Relaxed structures: PtSi

In PtSi at 12 GPa, every Pt atom was replaced by Ti, Ni, Pd or Ir. Each began in the structure of PtSi, and the atoms and the lattice relaxed at 12 GPa within its symmetry.

TiSi (F-43m), at 12 GPa, relaxed in PBEsol:
{"group": "F-43m", "cell": {"a": 5.451}, "sites": [["Si", "4d", 0.25, 0.25, 0.75], ["Ti", "4a", 0, 0, 0]]}

NiSi (F-43m), at 12 GPa, relaxed in PBEsol:
{"group": "F-43m", "cell": {"a": 4.933}, "sites": [["Ni", "4a", 0, 0, 0], ["Si", "4d", 0.25, 0.25, 0.75]]}

PdSi (F-43m), at 12 GPa, relaxed in PBEsol:
{"group": "F-43m", "cell": {"a": 5.219}, "sites": [["Pd", "4a", 0, 0, 0], ["Si", "4d", 0.25, 0.25, 0.75]]}

IrSi (F-43m), at 12 GPa, relaxed in PBEsol:
{"group": "F-43m", "cell": {"a": 5.181}, "sites": [["Ir", "4a", 0, 0, 0], ["Si", "4d", 0.25, 0.25, 0.75]]}
